Relaxed structures: MgSiO3

One point defect at a time was put into MgSiO3: Mg vacancy; Si vacancy. The perfect cell has 40 atoms. Its lattice was held, and the atoms relaxed.

MgSiO3 (R3c), relaxed in PBE+D3(BJ) (VASP):
{"group": "R3c", "cell": {"a": 4.847, "c": 12.451}, "sites": [["Mg", "6a", 0, 0, 0.3691], ["O", "18b", 0.0073, 0.4019, 0.4104], ["Si", "6a", 0, 0, 0.1499]]}

A neutral Mg vacancy in MgSiO3 (R3c), 40-atom cell, spin-polarized, relaxed in PBE+D3(BJ) (VASP):
{"group": "R3", "cell": {"a": 9.693, "c": 12.451}, "sites": [["Mg", "3a", 0, 0, 0.8712], ["Mg", "9b", 0.1673, 0.3362, 0.2047], ["Mg", "9b", 0.1674, 0.832, 0.7038], ["O", "9b", 0.0347, 0.6697, 0.5774], ["O", "9b", 0.0351, 0.3674, 0.075], ["O", "9b", 0.0369, 0.8688, 0.0759], ["O", "9b", 0.0371, 0.1713, 0.5766], ["O", "9b", 0.1267, 0.6738, 0.0773], ["O", "9b", 0.1339, 0.4642, 0.5767], ["O", "9b", 0.1623, 0.1315, 0.7436], ["O", "9b", 0.1663, 0.0326, 0.2391], ["Si", "3a", 0, 0, 0.1607], ["Si", "3a", 0, 0, 0.6488], ["Si", "9b", 0.0013, 0.5007, 0.1497], ["Si", "9b", 0.1685, 0.3401, 0.9836]]}

A neutral Si vacancy in MgSiO3 (R3c), 40-atom cell, spin-polarized, relaxed in PBE+D3(BJ) (VASP):
{"group": "R3", "cell": {"a": 9.693, "c": 12.451}, "sites": [["Mg", "3a", 0, 0, 0.3466], ["Mg", "3a", 0, 0, 0.8641], ["Mg", "9b", 0.0027, 0.4986, 0.8666], ["Mg", "9b", 0.1661, 0.3341, 0.7039], ["O", "9b", 0.0033, 0.3068, 0.4158], ["O", "9b", 0.0304, 0.6679, 0.5716], ["O", "9b", 0.0355, 0.1719, 0.5778], ["O", "9b", 0.0402, 0.8512, 0.0744], ["O", "9b", 0.1363, 0.6686, 0.0766], ["O", "9b", 0.1462, 0.47, 0.5807], ["O", "9b", 0.1621, 0.1339, 0.7432], ["O", "9b", 0.1807, 0.4853, 0.9219], ["Si", "3a", 0, 0, 0.6479], ["Si", "9b", 0.0088, 0.5074, 0.6472], ["Si", "9b", 0.1631, 0.8291, 0.484]]}
